NbNi3Ge2 (P63/mmc)

This crystal was modelled from TiNi3Ge2 (P63/mmc) by replacing Ti by Nb.

How was it computed?
We optimised the atoms and lattice with plane-wave r2SCAN in VASP, keeping the symmetry. We then ran LDA (VASP) on the result. For comparison we relaxed it with PBEsol (GPAW) and the machine-learned potential PET-OMat-S.

Computing times, on virtual CPUs of a shared Intel Xeon server
Method | k-points | One run
r2SCAN (VASP) | 9×9×3 | not given
r2SCAN (GPAW) | 9×9×3 | 4.1 min on 8 CPUs
PBEsol (GPAW) | 9×9×3 | 1.9 min on 6 CPUs
LDA (VASP) | 9×9×3 | not given
PET-OMat-S | n/a | under 1 s on 1 CPU
One run is the wall time to compute the 12-atom cell from scratch, at fixed geometry with those k-points, plus any analysis of its bands, orbitals and charges, which differs between methods.

The properties listed below are for a state with no moment on Ni. The density of states is a broadened average over interpolated bands, and can be 20% or more from the value at the Fermi level itself.

Where are the atoms?
{"space_group": "P63/mmc (No. 194)", "abc_angstrom": [4.013, 4.013, 11.046], "angles": [90, 90, 120], "sites": [["Nb", "2b", 0, 0, 0.25], ["Ni", "2a", 0, 0, 0], ["Ni", "4f", 0.3333, 0.6667, 0.1326], ["Ge", "4f", 0.6667, 0.3333, 0.0977]]}

What does the calculation predict?
Formation energy (eV/atom): r2SCAN gives −0.336, PBEsol gives −0.413, PET-OMat-S gives −0.320
Volume per atom (Å³): r2SCAN gives 12.84, PBEsol gives 12.71, PET-OMat-S gives 13.20
Bulk modulus (GPa): PET-OMat-S gives 178
Density of states within 0.4 eV of E_F (states/eV per atom): r2SCAN gives 0.61, PBEsol gives 0.65, LDA gives 0.66

It has no band gap in r2SCAN, and the states at the Fermi level are mainly Ni d and Nb d.

What is known of its stability?
At 0 K, PET-OMat-S finds no imaginary vibration in a supercell of 48 atoms.